Relaxed structures: CdSnO2

One point defect at a time was put into CdSnO2: O vacancy (next to 3 Cd and 1 Sn); Sn vacancy (site 1 of 3). The perfect cell has 24 atoms. Its lattice was held, and the atoms relaxed.

CdSnO2 (P1), relaxed in r2SCAN+D3(BJ) (VASP):
24
Lattice="-1.3704 5.5207 5.3434 1.3704 5.5207 -5.3434 -6.6622 -2.7604 -3.0789" pbc="T T T"
O -0.008 4.088 -4.927
Cd -4.313 5.521 -4.857
O -2.53 4.146 -4.24
Sn -1.049 5.52 -3.693
O -5.381 -1.338 -3.387
O -5.381 1.338 -3.387
O -5.381 4.183 -3.387
O -5.381 6.859 -3.387
Cd -3.755 2.761 -2.782
Cd -3.755 8.281 -2.782
Sn -6.339 0 -2.177
Sn -6.339 5.521 -2.177
Cd -0.233 5.521 -1.088
Sn -2.963 2.76 -0.143
Sn -2.963 8.281 -0.143
O -1.379 1.432 0.417
O -1.379 4.088 0.416
O -1.379 6.952 0.417
Cd -5.684 5.521 0.487
O -3.901 1.375 1.104
O -3.901 4.146 1.104
O -3.901 6.895 1.104
Sn -2.419 5.52 1.651
Cd -1.603 5.521 4.255

CdSnO2 (P1), relaxed in rev-vdW-DF2 (VASP):
24
Lattice="-1.3852 5.5725 5.3815 1.3852 5.5725 -5.3815 -6.7219 -2.7863 -3.0976" pbc="T T T"
O -0.006 4.128 -4.964
Cd -4.342 5.573 -4.881
O -2.556 4.184 -4.268
Sn -1.057 5.573 -3.707
O -5.427 -1.351 -3.418
O -5.427 1.351 -3.417
O -5.427 4.221 -3.418
O -5.427 6.923 -3.417
Cd -3.791 2.787 -2.81
Cd -3.791 8.359 -2.81
Sn -6.392 -0.001 -2.185
Sn -6.392 5.572 -2.185
Cd -0.239 5.572 -1.08
Sn -2.991 2.786 -0.151
Sn -2.991 8.359 -0.151
O -1.391 1.444 0.417
O -1.391 4.128 0.418
O -1.391 7.017 0.417
Cd -5.728 5.573 0.5
O -3.941 1.389 1.114
O -3.941 4.184 1.114
O -3.941 6.962 1.114
Sn -2.442 5.573 1.674
Cd -1.624 5.572 4.302

CdSnO2 (started in P1), relaxed in PBEsol+D3 (SIESTA):
{"group": "Cm", "cell": {"a": 14.669, "b": 5.535, "c": 5.511, "beta": 100.28}, "sites": [["Cd", "2a", 0.0342, 0, 0.8403], ["Cd", "2a", 0.2999, 0.5, 0.8232], ["Cd", "2a", 0.3724, 0, 0.5217], ["O", "4b", 0.0851, 0.2575, 0.1738], ["O", "4b", 0.2443, 0.2495, 0.4898], ["O", "4b", 0.4189, 0.2438, 0.8446], ["Sn", "2a", 0.1334, 0, 0.4687], ["Sn", "2a", 0.202, 0.5, 0.2017], ["Sn", "2a", 0.4617, 0, 0.1279]]}

A neutral O vacancy (next to 3 Cd and 1 Sn) in CdSnO2 (P1), 24-atom cell, relaxed in r2SCAN+D3(BJ) (VASP):
23
Lattice="-1.3704 5.5207 5.3434 1.3704 5.5207 -5.3434 -6.6622 -2.7604 -3.0789" pbc="T T T"
O -0.032 4.145 -4.979
Cd -4.298 5.48 -4.861
O -2.644 1.41 -4.235
O -2.513 4.167 -4.168
O -2.497 6.898 -4.196
Sn -0.987 5.536 -3.625
O -5.358 -1.317 -3.43
O -5.402 4.077 -3.376
O -5.41 6.81 -3.438
Cd -3.784 8.265 -2.804
Cd -3.684 2.813 -2.741
Sn -6.318 0.054 -2.235
Sn -6.408 5.479 -2.233
Cd 0.158 5.075 -1.067
Sn -2.962 2.772 -0.093
Sn -3.01 8.333 -0.147
O -1.433 4.157 0.439
O -1.471 7.017 0.419
O -1.332 1.495 0.468
Cd -5.76 5.591 0.459
O -3.955 4.182 1.073
Sn -2.476 5.574 1.633
Cd -1.621 5.539 4.241

A neutral O vacancy (next to 3 Cd and 1 Sn) in CdSnO2 (P1), 24-atom cell, relaxed in rev-vdW-DF2 (VASP):
23
Lattice="-1.3852 5.5725 5.3815 1.3852 5.5725 -5.3815 -6.7219 -2.7863 -3.0976" pbc="T T T"
O -0.034 4.182 -5.022
Cd -4.329 5.537 -4.868
O -2.673 1.429 -4.259
O -2.542 4.209 -4.204
O -2.526 6.971 -4.225
Sn -1 5.584 -3.635
O -5.411 -1.314 -3.462
O -5.459 6.879 -3.461
O -5.448 4.112 -3.4
Cd -3.704 2.85 -2.766
Cd -3.821 8.355 -2.839
Sn -6.397 0.027 -2.215
Sn -6.471 5.528 -2.24
Cd 0.203 5.091 -1.065
Sn -3.041 8.412 -0.162
Sn -2.99 2.8 -0.101
O -1.429 4.186 0.444
O -1.493 7.08 0.41
O -1.347 1.498 0.47
Cd -5.813 5.663 0.472
O -3.992 4.23 1.069
Sn -2.494 5.629 1.647
Cd -1.64 5.587 4.28

A neutral O vacancy (next to 3 Cd and 1 Sn) in CdSnO2 (P1), 24-atom cell, relaxed in PBEsol+D3 (SIESTA):
23
Lattice="-1.3754 5.5345 5.3362 1.3754 5.5345 -5.3362 -6.6619 -2.7673 -3.0685" pbc="T T T"
O -0.027 4.158 -4.993
Cd -4.287 5.494 -4.829
O -2.683 1.419 -4.216
O -2.51 6.918 -4.16
O -2.53 4.178 -4.141
Sn -0.97 5.544 -3.583
O -5.344 -1.32 -3.45
O -5.386 4.079 -3.378
O -5.403 6.839 -3.446
Cd -3.784 8.293 -2.813
Cd -3.683 2.82 -2.733
Sn -6.286 0.066 -2.198
Sn -6.418 5.497 -2.211
Cd 0.153 5.098 -1.043
Sn -3.032 8.356 -0.171
Sn -2.955 2.768 -0.106
O -1.411 4.168 0.436
O -1.476 7.008 0.366
O -1.313 1.476 0.464
Cd -5.759 5.605 0.461
O -3.977 4.197 1.067
Sn -2.48 5.593 1.653
Cd -1.626 5.562 4.25

A neutral Sn vacancy (site 1 of 3) in CdSnO2 (P1), 24-atom cell, spin-polarized, relaxed in r2SCAN+D3(BJ) (VASP):
23
Lattice="-1.3704 5.5207 5.3434 1.3704 5.5207 -5.3434 -6.6622 -2.7604 -3.0789" pbc="T T T"
O -0.059 4.151 -4.888
Cd -4.316 5.453 -4.897
O -2.543 4.165 -4.303
O -2.593 6.848 -4.177
O -2.484 1.459 -4.136
O -5.522 -1.3 -3.575
Sn -1.105 5.479 -3.62
O -5.485 6.839 -3.56
O -5.272 1.362 -3.312
O -5.193 4.19 -3.232
Cd -3.628 2.747 -2.792
Cd -3.893 8.283 -2.812
Sn -6.364 0.006 -2.271
Sn -6.342 5.546 -2.21
Cd -0.191 5.538 -0.975
Sn -2.933 8.188 -0.083
Sn -2.966 2.813 0.102
O -1.281 3.91 0.145
O -1.192 7.157 0.115
O -1.474 1.368 0.495
Cd -5.488 5.616 0.523
O -4.086 4.033 1.143
Cd -1.747 5.524 4.367

A neutral Sn vacancy (site 1 of 3) in CdSnO2 (P1), 24-atom cell, spin-polarized, relaxed in rev-vdW-DF2 (VASP):
23
Lattice="-1.3852 5.5725 5.3815 1.3852 5.5725 -5.3815 -6.7219 -2.7863 -3.0976" pbc="T T T"
O -0.054 4.194 -4.909
Cd -4.337 5.505 -4.914
O -2.56 4.207 -4.304
O -2.551 1.486 -4.234
O -2.61 6.918 -4.212
O -5.567 -1.312 -3.597
Sn -1.109 5.55 -3.626
O -5.518 6.898 -3.566
O -5.316 1.362 -3.336
O -5.257 4.214 -3.287
Cd -3.909 8.362 -2.859
Cd -3.665 2.761 -2.805
Sn -6.425 0.004 -2.266
Sn -6.403 5.577 -2.224
Cd -0.204 5.572 -0.958
Sn -2.965 8.294 -0.098
Sn -2.997 2.847 0.052
O -1.218 7.231 0.094
O -1.286 3.957 0.186
O -1.477 1.388 0.511
Cd -5.543 5.646 0.536
O -4.11 4.072 1.155
Cd -1.753 5.572 4.434

A neutral Sn vacancy (site 1 of 3) in CdSnO2 (P1), 24-atom cell, spin-polarized, relaxed in PBEsol+D3 (SIESTA):
23
Lattice="-1.3754 5.5345 5.3362 1.3754 5.5345 -5.3362 -6.6619 -2.7673 -3.0685" pbc="T T T"
O -0.05 4.163 -4.911
Cd -4.294 5.468 -4.882
O -2.558 4.165 -4.251
O -2.608 6.879 -4.184
O -2.51 1.452 -4.109
O -5.495 -1.317 -3.599
Sn -1.088 5.52 -3.605
O -5.464 6.86 -3.567
O -5.266 1.359 -3.347
O -5.217 4.184 -3.285
Cd -3.649 2.751 -2.76
Cd -3.878 8.294 -2.826
Sn -6.366 -0.005 -2.246
Sn -6.345 5.553 -2.186
Cd -0.208 5.538 -0.958
Sn -2.953 8.204 -0.092
Sn -2.986 2.862 0.026
O -1.274 3.976 0.227
O -1.216 7.13 0.165
O -1.46 1.379 0.447
Cd -5.472 5.601 0.548
O -4.045 4.069 1.23
Cd -1.741 5.536 4.347
